Relaxed structures from a DFT study of interstitial C in La2O3 (P-3m1)

They can include metastable forms and reference structures, such as a clean host or a free molecule. Learned potentials proposed many of the starting structures, and made any amorphous part.

A periodic cell (CLa24O36, charge +2), relaxed in r2SCAN:
61
Lattice="7.8705 0 -6.1266 -3.9353 6.8161 -6.1266 3.9353 6.8161 6.1266" pbc="T T T"
O 4.229 9.001 -8.6
O 5.799 5.722 -8.283
O 1.919 5.793 -8.229
La 2.185 8.071 -7.79
La 3.811 4.564 -7.513
La 5.933 7.964 -7.386
O 0.402 7.367 -6.263
O 1.923 3.547 -6.088
O 7.829 6.861 -6.083
O 3.952 6.976 -6.149
O 5.769 10.129 -6.104
O 2.043 10.218 -6.055
O 5.984 3.455 -6.009
O 7.706 13.428 -6.018
C -0.518 6.723 -5.643
O -1.411 7.512 -5.045
La 7.882 2.321 -4.798
La 3.984 2.333 -4.637
La 0.212 9.373 -4.586
La 5.83 12.508 -4.572
La -2.229 5.284 -4.489
La 1.937 5.648 -4.503
La 5.921 5.649 -4.541
La 7.818 8.976 -4.459
La 3.928 9.075 -4.515
O 5.961 1.21 -4.042
O 7.886 4.524 -3.986
O 3.905 4.608 -3.955
O 1.944 7.94 -3.868
O -0.064 4.473 -3.85
O 5.863 7.904 -3.831
O 7.622 11.189 -3.764
O 3.898 11.337 -3.833
O 4.006 2.344 -2.249
O 9.823 5.644 -2.159
O -0.086 9.117 -2.227
O 5.933 5.631 -2.116
O 1.923 5.668 -2.111
O -0.015 2.262 -2.038
O 7.856 9.048 -1.961
O 3.892 9.096 -2.032
O 2.029 12.624 -2.036
La 2.005 1.291 -1.597
La 7.93 4.483 -1.527
La -0.079 4.584 -1.484
La 3.932 4.589 -1.489
La 1.901 7.958 -1.468
La 3.947 11.344 -1.463
La 0.009 11.422 -1.462
La 5.859 7.905 -1.419
La 9.818 7.882 -1.433
O 3.919 6.824 0.028
O 2.077 3.467 0.086
O 7.879 6.712 0.074
O 1.81 10.158 0.139
La 1.989 5.683 1.53
La 3.891 9.059 1.541
La 5.997 5.763 1.556
O 5.917 8.047 2.137
O 4.021 4.71 2.256
O 1.959 7.941 2.271

A periodic cell (CLa24O36, charge +4), relaxed in r2SCAN:
61
Lattice="7.8705 0 -6.1266 -3.9353 6.8161 -6.1266 3.9353 6.8161 6.1266" pbc="T T T"
O 5.521 7.129 -9.669
O 4.537 5.09 -9.645
C 5.248 6.013 -9.081
O 2.104 5.587 -8.398
O 4.031 9.171 -8.241
O 5.727 5.796 -7.894
La 2.036 7.921 -7.649
La 3.725 4.443 -7.152
La 5.941 8.227 -7.248
O 6.002 3.333 -6.084
O 0.055 6.869 -6.144
O 3.748 6.875 -6.055
O 1.868 10.159 -6.07
O 6.195 10.369 -6.085
O 7.862 7.077 -6.046
La -1.806 5.573 -5.5
La 0.031 9.14 -4.75
La 5.947 12.56 -4.717
La 3.996 2.2 -4.57
La 7.851 2.32 -4.603
La 5.883 5.726 -4.582
La 3.793 9.051 -4.619
La 1.833 5.723 -4.514
La 7.903 9.142 -4.503
O 3.882 4.54 -4.073
O 3.977 11.371 -4.096
O 7.84 4.588 -4.007
O 5.866 8.014 -4.014
O 5.966 1.128 -3.926
O -0.25 4.658 -3.943
O 1.869 7.954 -3.893
O -0.222 9.072 -2.366
O -0.012 2.317 -2.259
O 9.799 5.712 -2.267
O 3.964 2.281 -2.2
O 5.864 5.698 -2.168
O 3.852 9.085 -2.239
O 1.889 5.613 -2.07
O 7.798 9.201 -2.098
O 2.012 12.477 -2.117
La 4.06 11.328 -1.761
La 1.944 1.213 -1.666
La -0.083 11.362 -1.716
La 3.926 4.547 -1.561
La 7.864 4.638 -1.557
La -0.035 4.449 -1.502
La 1.855 7.975 -1.505
La 5.788 7.979 -1.537
La 9.823 7.973 -1.516
O 3.882 6.914 -0.055
O 5.718 10.272 -0.07
O 1.872 3.15 0.049
O 8.013 6.799 0.039
O 1.811 10.157 -0.013
La 5.911 5.699 1.435
La 1.93 5.772 1.449
La 3.885 9.117 1.456
O 3.916 4.6 2.017
O 5.892 7.967 2.076
O 1.937 7.996 2.203
O 3.932 6.776 6.059

A periodic cell (CLa24O36, atomic moments summing to 1.3 μB), relaxed in r2SCAN:
61
Lattice="7.8705 0 -6.1266 -3.9353 6.8161 -6.1266 3.9353 6.8161 6.1266" pbc="T T T"
O 5.925 5.678 -8.268
O 3.977 9.164 -8.259
O 1.918 5.68 -8.19
La 3.939 4.555 -7.582
La 2.033 7.991 -7.626
La 5.915 7.955 -7.602
O 1.996 3.434 -6.126
O 5.963 3.43 -6.119
O 0.014 6.926 -6.14
O 3.964 6.861 -6.139
O 5.891 10.218 -6.079
O 7.448 12.957 -6.069
La 4.05 2.3 -4.681
La 1.998 5.69 -4.651
La 0.005 9.035 -4.669
La -1.98 5.691 -4.559
La 5.94 5.739 -4.622
La 3.934 9.087 -4.613
La 7.872 9.146 -4.617
La 7.933 2.412 -4.538
La 5.775 12.424 -4.454
O 5.999 1.113 -3.971
O 0 4.6 -4.021
O 3.979 4.583 -4.003
O 7.897 4.653 -3.95
O 1.993 7.943 -3.96
O -1.959 7.96 -3.878
O 5.922 7.996 -3.929
O 3.835 11.313 -3.867
O 7.859 11.362 -3.826
O 0.038 2.333 -2.312
O 4.078 2.351 -2.264
O 9.889 5.718 -2.277
O 1.996 5.677 -2.195
O 5.927 5.725 -2.167
O 0.021 9.031 -2.207
O 1.936 12.559 -2.2
O 3.94 9.093 -2.113
O 7.909 9.083 -2.124
La 2.1 1.261 -1.656
La 9.883 7.983 -1.582
La 0.017 11.264 -1.645
La 0.028 4.548 -1.526
La 3.987 4.581 -1.526
La 7.925 4.622 -1.486
La 1.975 7.936 -1.514
La 5.916 7.987 -1.49
La 3.861 11.377 -1.449
C 0.279 0.402 -0.093
O 1.989 3.418 -0.056
O 5.938 3.421 -0.013
O 7.912 6.735 0.02
O 0.022 6.848 -0.011
O 3.952 6.817 0.002
O 1.927 10.282 -0.032
La 3.981 9.124 1.448
La 2 5.732 1.455
La 5.892 5.694 1.475
O 3.945 4.51 2.087
O 1.985 8.011 2.12
O 5.983 8 2.057

A periodic cell (CLa24O36, charge -2), relaxed in r2SCAN:
61
Lattice="7.8705 0 -6.1266 -3.9353 6.8161 -6.1266 3.9353 6.8161 6.1266" pbc="T T T"
O 1.982 5.673 -8.292
O 3.96 9.074 -8.243
O 5.938 5.69 -8.103
La 3.913 4.508 -7.591
La 1.963 7.921 -7.613
La 5.968 7.985 -7.572
O 5.704 3.348 -6.174
O 0.119 6.811 -6.105
O 3.84 6.802 -6.076
O 5.983 10.303 -6.108
C -3.524 6.603 -5.737
La 5.873 5.635 -4.681
La 7.826 9.108 -4.67
La 7.922 2.106 -4.626
La 3.947 2.246 -4.62
La 1.977 5.717 -4.592
La 0.025 9.127 -4.568
La 3.918 9.112 -4.647
La 6.067 12.474 -4.61
La -1.899 5.68 -4.497
O 7.828 4.483 -4.062
O 5.862 7.908 -4.074
O 3.973 11.362 -3.995
O 5.885 1.132 -3.898
O 3.917 4.519 -3.949
O 1.967 7.986 -3.907
O 0.127 4.514 -3.835
O 7.943 11.229 -3.789
O -1.814 8.039 -3.744
O 5.891 5.641 -2.255
O 9.738 5.647 -2.329
O 7.682 9.075 -2.256
O 2.005 12.504 -2.261
O -0.025 2.292 -2.183
O 3.94 9.106 -2.24
O 3.931 2.262 -2.149
O 1.997 5.702 -2.1
O 0.069 9.201 -2.063
La 9.652 8.021 -1.666
La 7.852 4.543 -1.569
La 1.958 1.123 -1.502
La 0.039 4.513 -1.459
La 3.94 4.525 -1.506
La 5.836 7.906 -1.527
La 2.003 8.001 -1.456
La 3.937 11.361 -1.522
La -0.01 11.496 -1.51
O 11.117 7.073 -0.316
O 3.978 6.839 -0.064
O 7.722 6.853 -0.109
O 2.006 3.361 -0.017
O 5.918 3.437 -0.006
O 0.038 6.832 0.003
O 2.172 10.201 -0.009
O 5.856 10.217 -0.004
La 1.923 5.662 1.451
La 5.953 5.694 1.472
La 3.956 9.118 1.514
O 3.938 4.59 2.109
O 1.93 7.964 2.06
O 5.911 7.955 2.156

A periodic cell (CLa24O36, charge -1, atomic moments summing to 0.7 μB), relaxed in r2SCAN:
61
Lattice="7.8705 0 -6.1266 -3.9353 6.8161 -6.1266 3.9353 6.8161 6.1266" pbc="T T T"
O 5.882 5.708 -8.277
O 3.965 9.147 -8.277
O 1.93 5.676 -8.204
La 3.945 4.527 -7.578
La 2.01 7.99 -7.646
La 5.916 7.976 -7.594
O 1.998 3.447 -6.129
O 5.944 3.49 -6.113
O 3.953 6.892 -6.1
O 0.109 6.984 -6.145
O 2.004 10.222 -6.143
O 5.864 10.206 -6.069
O 7.451 12.985 -6.009
La 4.034 2.301 -4.682
La 1.978 5.722 -4.666
La 0.023 9.049 -4.651
La 7.953 2.37 -4.59
La -2.076 5.749 -4.628
La 5.93 5.714 -4.634
La 3.944 9.073 -4.602
La 7.9 9.107 -4.576
La 5.788 12.394 -4.481
O -0.038 4.658 -4.08
O 5.981 1.105 -4.016
O 3.957 4.585 -4.011
O 7.894 4.626 -3.966
O 2.001 7.961 -3.918
O 5.938 7.984 -3.91
O 3.839 11.295 -3.851
O -1.921 7.994 -3.829
O 7.845 11.297 -3.798
O 0.02 2.42 -2.379
O 4.066 2.357 -2.291
O 9.88 5.677 -2.278
O 1.973 5.679 -2.207
O 5.923 5.702 -2.187
O 0.038 9.058 -2.171
O 1.969 12.553 -2.196
O 7.937 9.043 -2.076
O 3.962 9.09 -2.087
La 2.045 1.281 -1.631
La -0.019 4.59 -1.57
La 0.03 11.296 -1.601
La 3.969 4.583 -1.536
La 7.909 4.595 -1.497
La 1.983 7.941 -1.493
La 9.975 7.922 -1.516
La 5.933 7.955 -1.474
La 3.88 11.382 -1.445
C 0.348 0.444 -0.147
O 2.01 3.429 -0.05
O 7.863 6.68 0.03
O 0.016 6.843 -0.011
O 3.946 6.772 -0.036
O 1.931 10.257 -0.035
La 3.963 9.165 1.432
La 2.005 5.703 1.462
La 5.908 5.693 1.485
O 5.959 8.004 2.033
O 3.96 4.518 2.112
O 2.012 7.975 2.123

A periodic cell (CLa24O36, charge +1, atomic moments summing to 0.6 μB), relaxed in r2SCAN:
61
Lattice="7.8705 0 -6.1266 -3.9353 6.8161 -6.1266 3.9353 6.8161 6.1266" pbc="T T T"
O 4.223 9.007 -8.571
O 5.82 5.711 -8.251
O 1.936 5.784 -8.22
La 2.16 8.077 -7.76
La 3.826 4.561 -7.505
La 5.945 7.947 -7.384
O 0.441 7.384 -6.268
O 1.913 3.537 -6.092
O 7.833 6.879 -6.051
O 3.983 6.995 -6.141
O 5.798 10.122 -6.099
O 2.087 10.194 -6.058
O 7.677 13.371 -6.055
O 5.989 3.446 -5.997
C -0.537 6.735 -5.608
O -1.514 7.652 -5.087
La 7.915 2.307 -4.777
La 3.971 2.348 -4.625
La 0.215 9.305 -4.598
La 5.852 12.508 -4.571
La -2.182 5.349 -4.479
La 1.853 5.697 -4.537
La 5.911 5.662 -4.544
La 7.836 9 -4.464
La 3.942 9.083 -4.516
O 5.965 1.215 -4.039
O 7.866 4.517 -3.97
O 3.873 4.634 -3.977
O -0.063 4.403 -3.822
O 5.882 7.915 -3.812
O 1.987 7.972 -3.839
O 7.651 11.204 -3.75
O 3.923 11.343 -3.84
O 3.991 2.378 -2.255
O 9.813 5.629 -2.176
O -0.08 9.099 -2.23
O 5.912 5.637 -2.112
O 1.892 5.704 -2.144
O 1.993 12.557 -2.149
O 0.025 2.203 -2.003
O 7.865 9.045 -1.953
O 3.908 9.12 -2.024
La 2.052 1.191 -1.534
La -0.053 4.544 -1.461
La 7.909 4.484 -1.517
La 3.882 4.608 -1.509
La -0.002 11.394 -1.48
La 3.941 11.371 -1.451
La 5.859 7.919 -1.407
La 9.83 7.859 -1.421
La 1.913 7.976 -1.448
O 1.998 3.589 0.023
O 7.9 6.685 0.048
O 3.886 6.842 0.003
O 1.803 10.187 0.132
La 1.972 5.678 1.519
La 5.994 5.725 1.532
La 3.918 9.031 1.572
O 5.939 8.006 2.129
O 3.996 4.671 2.199
O 1.963 7.945 2.284

A periodic cell (CLa24O36, charge +3, atomic moments summing to 0.7 μB), relaxed in r2SCAN:
61
Lattice="7.8705 0 -6.1266 -3.9353 6.8161 -6.1266 3.9353 6.8161 6.1266" pbc="T T T"
O 4.409 5.088 -9.753
O 5.406 7.22 -9.76
C 4.958 6.143 -9.062
O 2.012 5.619 -8.351
O 4.002 9.196 -8.211
O 5.823 5.749 -8.069
La 2.04 7.929 -7.655
La 3.78 4.505 -7.268
La 5.919 8.139 -7.333
O 5.986 3.353 -6.093
O 0.044 6.885 -6.11
O 7.849 7.052 -6.057
O 6.166 10.337 -6.08
O 3.811 6.869 -6.047
O 1.87 10.173 -6.045
La -1.804 5.586 -5.363
La 0.039 9.129 -4.734
La 5.953 12.557 -4.677
La 3.989 2.228 -4.586
La 7.853 2.319 -4.597
La 5.894 5.725 -4.58
La 3.835 9.055 -4.608
La 1.882 5.711 -4.536
La 7.904 9.147 -4.528
O 3.971 11.364 -4.062
O 3.906 4.549 -4.028
O -0.159 4.606 -4
O 7.846 4.59 -3.99
O 5.885 8.004 -3.978
O 5.95 1.138 -3.93
O 1.906 7.946 -3.898
O -0.19 9.054 -2.353
O -0.003 2.31 -2.263
O 9.799 5.706 -2.265
O 3.965 2.283 -2.193
O 5.875 5.699 -2.152
O 3.872 9.071 -2.211
O 1.899 5.617 -2.08
O 7.821 9.209 -2.127
O 2.007 12.48 -2.103
La 4.028 11.315 -1.701
La -0.078 11.358 -1.675
La 1.946 1.201 -1.641
La -0.059 4.47 -1.545
La 3.934 4.548 -1.543
La 7.874 4.637 -1.53
La 1.866 7.965 -1.508
La 5.839 7.988 -1.524
La 9.835 7.968 -1.518
O 5.8 10.257 -0.073
O 7.997 6.816 0.023
O 3.897 6.884 -0.029
O 1.821 10.165 -0.02
O 1.895 3.136 0.082
La 3.907 9.088 1.45
La 5.904 5.684 1.465
La 1.937 5.755 1.458
O 3.915 4.591 2.053
O 5.907 7.961 2.089
O 1.947 7.986 2.184
O 3.886 6.779 6.008

A periodic cell (CLa24O36, atomic moments summing to 1.2 μB), relaxed in r2SCAN:
61
Lattice="7.8705 0 -6.1266 -3.9353 6.8161 -6.1266 3.9353 6.8161 6.1266" pbc="T T T"
O 3.946 6.831 -12.216
O 1.997 5.663 -8.269
O 5.89 5.699 -8.257
O 3.884 9.13 -8.305
La 1.946 7.9 -7.722
La 3.944 4.546 -7.594
La 5.827 7.962 -7.56
O 5.933 3.437 -6.086
O 1.966 3.462 -6.099
O 0.001 6.838 -6.073
O 7.879 6.822 -6.082
O 3.953 6.879 -6.132
O 5.892 10.245 -6.051
C 2.288 10.421 -5.913
La 3.922 2.32 -4.651
La 7.846 2.295 -4.618
La -1.993 5.7 -4.592
La 5.947 5.678 -4.609
La 1.943 5.761 -4.635
La 7.897 9.087 -4.587
La 5.912 12.476 -4.607
La -0.089 9.047 -4.454
La 4.037 9.095 -4.462
O 5.893 1.121 -3.994
O -0.016 4.582 -3.951
O 3.914 4.614 -4.004
O 7.934 4.575 -3.971
O -2.04 7.947 -3.879
O 5.973 7.928 -3.876
O 1.978 8.018 -3.897
O 7.88 11.349 -3.921
O 3.98 11.39 -3.814
O 3.882 2.278 -2.325
O -0.002 2.314 -2.156
O 5.917 5.642 -2.178
O 1.912 5.733 -2.198
O 9.925 5.728 -2.158
O -0.043 9.094 -2.054
O 3.98 9.077 -2.058
O 7.888 9.086 -2.107
O 1.995 12.559 -2.082
La 3.852 4.612 -1.596
La 7.976 4.611 -1.551
La 1.988 1.218 -1.478
La -0.013 4.584 -1.48
La 1.964 7.975 -1.451
La 9.874 7.976 -1.475
La 5.934 7.901 -1.436
La 0.049 11.385 -1.449
La 3.961 11.364 -1.43
O 5.16 3.008 -0.239
O 1.945 3.422 -0.015
O 3.877 6.772 -0.029
O 7.877 6.799 0.002
O 1.967 10.249 0.021
La 2.038 5.698 1.505
La 3.927 9.149 1.522
La 5.961 5.771 1.649
O 3.989 4.544 2.229
O 1.988 7.973 2.19
O 5.865 8.023 2.153

A periodic cell (CLa24O36, atomic moments summing to 1.2 μB), relaxed in r2SCAN:
61
Lattice="7.8705 0 -6.1266 -3.9353 6.8161 -6.1266 3.9353 6.8161 6.1266" pbc="T T T"
O 1.981 5.654 -8.252
O 5.899 5.688 -8.344
O 3.901 9.076 -8.311
La 3.963 4.532 -7.65
La 5.864 7.957 -7.669
La 1.958 7.917 -7.625
O 5.88 3.395 -6.153
O -0.015 6.789 -6.138
O 3.956 6.812 -6.147
O 5.893 10.223 -6.146
La -1.989 5.673 -4.667
La 1.925 5.678 -4.698
La 5.847 5.668 -4.674
La -0.061 9.149 -4.702
La 3.945 9.06 -4.668
La 7.929 9.086 -4.686
La 3.905 2.212 -4.63
La 7.809 2.259 -4.643
La 5.918 12.472 -4.627
O 1.905 7.975 -4.093
O -0.04 4.516 -4.026
O 3.888 4.5 -4.028
O 7.773 4.507 -3.957
O -2.014 7.949 -4.032
O 5.938 7.952 -4.041
O 7.875 11.35 -3.97
O 5.878 1.105 -3.94
O 4.032 11.286 -3.88
O 1.891 5.657 -2.331
O -0.125 9.151 -2.29
O 5.834 5.689 -2.237
O 9.76 5.653 -2.154
O 3.904 9.024 -2.219
O 7.919 9.102 -2.222
O 0.002 2.269 -2.146
O 3.949 2.26 -2.125
O 1.998 12.427 -2.087
La 1.806 7.983 -1.684
La 3.874 4.517 -1.619
La 5.972 7.995 -1.638
La 1.97 1.103 -1.462
La -0.016 4.545 -1.534
La 7.784 4.537 -1.49
La 9.845 7.93 -1.497
La 3.968 11.271 -1.461
La -0.06 11.376 -1.521
C 3.498 6.784 -0.222
O -0.021 6.803 -0.071
O 1.931 3.434 -0.003
O 5.971 3.474 0.021
O 7.89 6.79 0.043
O 11.747 6.784 -0.025
O 5.877 10.139 -0.045
O 1.873 10.162 -0.031
O 4.694 6.995 0.238
La 1.84 5.633 1.562
La 6.041 5.592 1.647
La 3.957 9.079 1.566
O 3.922 4.612 2.134
O 1.991 7.921 2.211
O 5.953 7.937 2.327

A periodic cell (CLa24O36, charge -1, atomic moments summing to 0.6 μB), relaxed in r2SCAN:
61
Lattice="7.8705 0 -6.1266 -3.9353 6.8161 -6.1266 3.9353 6.8161 6.1266" pbc="T T T"
O 2.047 5.671 -8.367
O 5.936 5.674 -8.261
O 3.992 9.115 -8.256
La 2.059 7.952 -7.683
La 3.984 4.531 -7.634
La 5.966 7.953 -7.581
O 2.052 3.428 -6.162
O 5.898 3.416 -6.115
O 4.008 6.813 -6.094
O 1.995 10.204 -6.098
O 5.992 10.237 -6.118
C 0.307 6.668 -6.026
O -0.873 7.357 -5.987
La 5.984 12.491 -4.652
La 7.979 2.249 -4.609
La 4.004 2.273 -4.645
La 2.053 5.649 -4.58
La -1.879 5.653 -4.586
La 5.957 5.657 -4.609
La 3.985 9.045 -4.613
La 0.109 9.053 -4.569
La 7.913 9.08 -4.63
O 5.975 1.146 -3.998
O 3.993 11.333 -4.022
O 7.934 11.338 -3.971
O 4.037 4.502 -3.914
O 7.91 4.519 -3.936
O 5.961 7.931 -3.95
O 0.067 4.503 -3.841
O -1.948 7.978 -3.772
O 2.088 7.957 -3.811
O 3.961 2.227 -2.205
O -0.084 2.297 -2.229
O 9.885 5.652 -2.195
O 7.905 9.079 -2.189
O 2.03 12.503 -2.218
O 2.042 5.654 -2.124
O 5.957 5.66 -2.144
O 0.092 9.098 -2.096
O 4.026 9.053 -2.14
La 1.861 1.201 -1.697
La 4.025 11.318 -1.574
La 3.988 4.502 -1.488
La 7.929 4.539 -1.487
La 0.034 4.553 -1.464
La 2.043 7.914 -1.456
La 5.967 7.928 -1.48
La 9.854 7.923 -1.509
La 0.064 11.374 -1.505
O 11.735 6.81 -0.062
O 1.904 3.465 -0.013
O 3.973 6.748 -0.027
O 0.038 6.782 0.013
O 7.938 6.803 -0.043
O 2.072 10.233 0.043
La 2.005 5.648 1.488
La 5.949 5.647 1.474
La 3.919 9.136 1.455
O 5.904 7.961 2.028
O 1.992 7.924 2.126
O 3.987 4.537 2.17

A periodic cell (CLa24O36, charge -1, atomic moments summing to 0.6 μB), relaxed in r2SCAN:
61
Lattice="7.8705 0 -6.1266 -3.9353 6.8161 -6.1266 3.9353 6.8161 6.1266" pbc="T T T"
O 1.93 5.704 -8.258
O 3.904 9.094 -8.256
O 5.917 5.707 -8.238
La 3.917 4.548 -7.609
La 1.946 7.96 -7.635
La 5.914 7.988 -7.609
O 3.949 6.795 -6.164
O 5.978 10.174 -6.161
O 7.847 0.08 -6.07
O 5.944 3.376 -6.126
O -0.123 6.899 -6.1
La 3.931 2.243 -4.666
La 1.94 5.607 -4.72
La 5.93 5.647 -4.686
La 3.968 9.033 -4.714
La -0.011 9.077 -4.679
La 7.836 2.284 -4.642
La 7.89 9.088 -4.583
La 5.938 12.496 -4.627
La -2.005 5.83 -4.505
O 3.947 4.513 -4.051
O 1.98 7.896 -4.13
O 3.962 11.325 -4.059
O -0.044 4.531 -4.026
O 7.883 4.536 -3.951
O 5.957 7.905 -4.04
O 5.888 1.124 -3.947
O -2.017 8.063 -3.909
O 7.788 11.41 -3.802
O 4.031 9.003 -2.367
O 1.973 5.547 -2.319
O -0.027 8.993 -2.272
O 0.017 2.247 -2.176
O 3.921 2.257 -2.216
O 5.915 5.655 -2.237
O 9.851 5.655 -2.19
O 7.883 9.069 -2.157
O 1.978 12.503 -2.247
La 2.015 7.842 -1.686
La 3.952 4.519 -1.563
La 5.915 7.915 -1.552
La 0.039 11.278 -1.597
La 3.926 11.275 -1.636
La 1.974 1.097 -1.526
La 0.017 4.511 -1.542
La 7.882 4.55 -1.526
La 9.865 7.922 -1.513
C 2.141 9.881 -0.433
O 5.867 3.426 -0.068
O 3.982 6.736 -0.073
O 7.88 6.801 -0.051
O 1.956 3.425 -0.039
O 0.074 6.703 -0.01
O 5.899 10.174 -0.036
O 1.471 10.726 0.38
La 5.903 5.649 1.442
La 1.955 5.674 1.467
La 3.95 9.042 1.496
O 3.943 4.529 2.101
O 5.918 7.92 2.121
O 1.98 7.926 2.204

A periodic cell (CLa24O36, charge -1, atomic moments summing to 0.6 μB), relaxed in r2SCAN:
61
Lattice="7.8705 0 -6.1266 -3.9353 6.8161 -6.1266 3.9353 6.8161 6.1266" pbc="T T T"
O 3.972 9.11 -8.37
O 1.996 5.704 -8.248
O 5.913 5.676 -8.216
La 3.938 4.561 -7.588
La 2.002 7.993 -7.641
La 5.832 7.95 -7.551
O 5.939 3.401 -6.1
O 1.974 3.474 -6.099
O 3.951 6.901 -6.131
O 5.901 10.303 -6.063
O 7.852 13.624 -6.108
O -0.055 6.755 -6.038
La 3.944 2.309 -4.644
La 7.861 2.287 -4.626
La -1.963 5.668 -4.583
La 1.967 5.724 -4.595
La 5.953 5.712 -4.642
La 7.902 9.115 -4.616
La 5.913 12.51 -4.588
La 3.987 9.128 -4.519
La -0.124 9.017 -4.405
O 5.904 1.138 -3.963
O 3.952 4.612 -4.005
O 7.902 4.573 -3.969
O 5.961 7.999 -3.955
O 0.02 4.562 -3.904
O -2.044 7.882 -3.858
O 1.97 7.991 -3.873
O 7.875 11.365 -3.903
O 3.96 11.409 -3.85
O 3.896 2.283 -2.336
O 5.927 5.768 -2.288
O 0.015 2.282 -2.164
O 9.897 5.733 -2.175
O 1.976 5.705 -2.146
O 3.961 9.105 -2.07
O 7.892 9.113 -2.142
O 1.972 12.549 -2.098
O -0.03 9.081 -1.996
La 2.015 1.206 -1.491
La 0.026 4.55 -1.46
La 3.991 4.599 -1.528
La 7.908 4.589 -1.513
La 5.939 7.956 -1.483
La 9.866 7.97 -1.481
La 1.987 7.954 -1.441
La 0.011 11.408 -1.448
La 3.956 11.408 -1.441
O 4.968 2.901 -0.137
O 1.859 3.358 0.038
C 6.148 3.594 -0.037
O 3.937 6.805 0.012
O 7.884 6.851 -0.01
O 0.06 6.793 0.06
O 1.989 10.28 0.064
La 2 5.688 1.522
La 3.946 9.124 1.518
La 5.92 5.745 1.59
O 5.882 8.004 2.15
O 3.958 4.527 2.237
O 1.985 7.978 2.175

A periodic cell (CLa48O72, charge +2), relaxed in r2SCAN:
121
Lattice="-11.8058 -6.8161 0 0 -13.6322 0 -7.8705 0 12.2532" pbc="T T T"
O -9.778 -16.996 0.009
O -5.896 -16.995 0.011
O -3.937 -13.596 0.012
O -9.898 -10.273 0.075
O -1.898 -10.28 0.07
O -0.161 -0.092 0.085
C -8.422 -6.934 0.435
O -9.282 -6.132 1.065
La -11.846 -18.189 1.382
La -9.844 -14.759 1.492
La -5.85 -14.676 1.508
La -11.87 -11.481 1.526
La -7.868 -11.398 1.532
La -3.908 -11.35 1.516
La -1.956 -7.99 1.487
La -3.915 -4.546 1.504
La -7.669 -4.261 1.47
La -2.011 -1.119 1.522
La -10.056 -8.385 1.614
La -5.875 -8.005 1.563
O -11.8 -15.951 2.116
O -7.828 -15.753 2.195
O -9.849 -12.507 2.183
O -1.951 -12.456 2.177
O -5.878 -12.442 2.185
O -7.88 -9.148 2.236
O -3.936 -9.079 2.159
O -5.904 -5.68 2.151
O -2.008 -5.739 2.178
O -3.966 -2.273 2.175
O -12.033 -9.258 2.279
O -11.585 -18.303 3.745
O -7.98 -4.544 3.83
O -13.743 -14.807 3.932
O -9.855 -14.784 3.945
O -5.894 -7.957 3.941
O -9.914 -7.921 3.93
O -5.895 -14.725 3.978
O -11.827 -11.416 4.007
O -7.884 -11.378 3.994
O -3.896 -11.347 3.978
O -13.812 -7.909 4.005
O -3.949 -4.538 3.955
La -11.779 -15.967 4.55
La -13.694 -19.284 4.587
La -7.869 -15.874 4.633
La -13.804 -12.535 4.62
La -9.858 -12.518 4.627
La -5.885 -12.464 4.632
La -7.88 -9.09 4.628
La -3.918 -9.077 4.624
La -5.933 -5.669 4.577
La -3.964 -2.266 4.616
La -11.891 -9.129 4.69
La -9.79 -5.725 4.84
O -13.641 -17.066 6.032
O -11.807 -13.66 6.146
O -7.894 -13.659 6.135
O -13.783 -10.195 6.121
O -9.855 -10.186 6.15
O -5.912 -10.185 6.093
O -11.771 -6.776 6.105
O -7.853 -6.802 6.054
O -3.937 -6.797 6.079
O -9.832 -3.436 6.117
O -5.97 -3.419 6.089
O -15.755 -20.42 6.185
La -15.72 -18.162 7.567
La -13.717 -14.737 7.599
La -9.835 -14.734 7.613
La -15.745 -11.358 7.598
La -11.823 -11.342 7.636
La -7.913 -11.322 7.588
La -13.818 -7.918 7.598
La -5.887 -7.941 7.594
La -11.741 -4.486 7.595
La -5.906 -1.087 7.631
La -9.862 -7.972 7.664
La -7.823 -4.504 7.668
O -15.706 -15.876 8.213
O -5.928 -12.429 8.236
O -13.713 -5.632 8.217
O -11.786 -15.869 8.29
O -13.785 -12.472 8.282
O -9.854 -12.464 8.284
O -15.772 -9.091 8.275
O -11.848 -9.06 8.291
O -7.867 -9.064 8.28
O -9.786 -5.691 8.254
O -5.888 -5.678 8.285
O -7.852 -2.239 8.315
O -15.714 -18.134 9.979
O -13.821 -7.902 10.045
O -11.702 -4.471 10.011
O -17.694 -14.762 10.054
O -13.752 -14.736 10.062
O -9.835 -14.734 10.059
O -15.755 -11.331 10.07
O -11.821 -11.322 10.093
O -7.893 -11.328 10.085
O -9.852 -7.964 10.093
O -17.68 -7.856 10.129
O -7.844 -4.516 10.09
La -17.728 -19.17 10.614
La -13.618 -5.585 10.577
La -15.714 -15.858 10.662
La -11.772 -15.857 10.729
La -17.699 -12.494 10.735
La -13.786 -12.474 10.726
La -9.874 -12.481 10.726
La -15.742 -9.116 10.698
La -11.866 -9.039 10.726
La -7.865 -9.041 10.715
La -9.805 -5.663 10.729
La -7.89 -2.229 10.734
O -15.358 -6.317 12.075
O -15.728 -13.579 12.224
O -13.8 -10.149 12.233
O -11.794 -6.78 12.173
O -7.874 -6.826 12.25
O -9.873 -3.436 12.222
